Relaxed structures: CoAl2

Films of CoAl2 with (11-20) faces were cut to different thicknesses. Each has the bulk's composition, and bare surfaces. The in-plane lattice was held at the bulk's, and all atoms relaxed.

CoAl2 (P-3m1), spin-polarized, relaxed in BLYP (SIESTA):
{"group": "P-3m1", "cell": {"a": 2.849, "c": 6.155}, "sites": [["Al", "2d", "1/3", "2/3", 0.6988], ["Co", "1a", 0, 0, 0]]}

The (11-20) surface of CoAl2 (P-3m1), 4.1 Å film, spin-polarized, relaxed in PBEsol (Quantum ESPRESSO):
9
Lattice="6.0677 0 0 0 4.7706 0 0 0 15.7582" pbc="T T F"
Al 1.816 0.693 6.425
Al 4.251 4.078 6.425
Co 0 2.385 6.79
Co 0 0 7.879
Al 4.095 1.559 7.879
Al 1.973 3.212 7.879
Co 0 2.385 8.968
Al 1.816 0.693 9.333
Al 4.251 4.078 9.333

The (11-20) surface of CoAl2 (P-3m1), 4.1 Å film, spin-polarized, relaxed in BLYP (SIESTA):
9
Lattice="6.1544 0 0 0 4.9337 0 0 0 15.7582" pbc="T T F"
Al 1.813 0.715 6.331
Al 4.342 4.219 6.331
Co 0 2.467 6.764
Co 0 0 7.879
Al 4.154 1.599 7.879
Al 2 3.335 7.879
Co 0 2.467 8.995
Al 1.813 0.715 9.427
Al 4.342 4.219 9.427

The (11-20) surface of CoAl2 (P-3m1), 5.5 Å film, spin-polarized, relaxed in PBEsol (Quantum ESPRESSO):
12
Lattice="6.0677 0 0 0 4.7706 0 0 0 17.1374" pbc="T T F"
Al 1.808 0.771 6.433
Al 4.26 4 6.433
Co 0 2.385 6.891
Co 0 0 7.838
Al 4.147 1.528 7.858
Al 1.92 3.242 7.858
Al 1.92 0.857 9.28
Co 0 2.385 9.3
Al 4.147 3.914 9.28
Co 0 0 10.246
Al 4.26 1.615 10.705
Al 1.808 3.156 10.705

The (11-20) surface of CoAl2 (P-3m1), 5.5 Å film, spin-polarized, relaxed in BLYP (SIESTA):
12
Lattice="6.1544 0 0 0 4.9337 0 0 0 17.1374" pbc="T T F"
Al 1.797 0.837 6.324
Al 4.357 4.096 6.324
Co 0 2.467 6.926
Co 0 0 7.8
Al 4.191 1.529 7.828
Al 1.963 3.405 7.828
Al 1.963 0.938 9.309
Co 0 2.467 9.337
Al 4.191 3.996 9.309
Co 0 0 10.211
Al 4.357 1.629 10.814
Al 1.797 3.304 10.814

The (11-20) surface of CoAl2 (P-3m1), 6.9 Å film, spin-polarized, relaxed in PBEsol (Quantum ESPRESSO):
15
Lattice="6.0677 0 0 0 4.7706 0 0 0 18.5165" pbc="T T F"
Al 1.794 0.775 6.459
Al 4.273 3.996 6.459
Co 0 2.385 6.892
Al 4.126 1.527 7.847
Al 1.941 3.243 7.847
Co 0 0 7.877
Al 1.824 0.827 9.258
Co 0 2.385 9.258
Al 4.244 3.943 9.258
Co 0 0 10.639
Al 4.126 1.527 10.67
Al 1.941 3.243 10.67
Co 0 2.385 11.625
Al 1.794 0.775 12.057
Al 4.273 3.996 12.057

The (11-20) surface of CoAl2 (P-3m1), 6.9 Å film, spin-polarized, relaxed in BLYP (SIESTA):
15
Lattice="6.1544 0 0 0 4.9337 0 0 0 18.5165" pbc="T T F"
Al 1.782 0.839 6.325
Al 4.372 4.094 6.325
Co 0 2.467 6.882
Co 0 0 7.81
Al 4.169 1.535 7.792
Al 1.985 3.399 7.792
Al 1.831 0.87 9.258
Co 0 2.467 9.258
Al 4.324 4.064 9.258
Co 0 0 10.706
Al 4.169 1.535 10.725
Al 1.985 3.399 10.725
Co 0 2.467 11.634
Al 1.782 0.839 12.191
Al 4.372 4.094 12.191
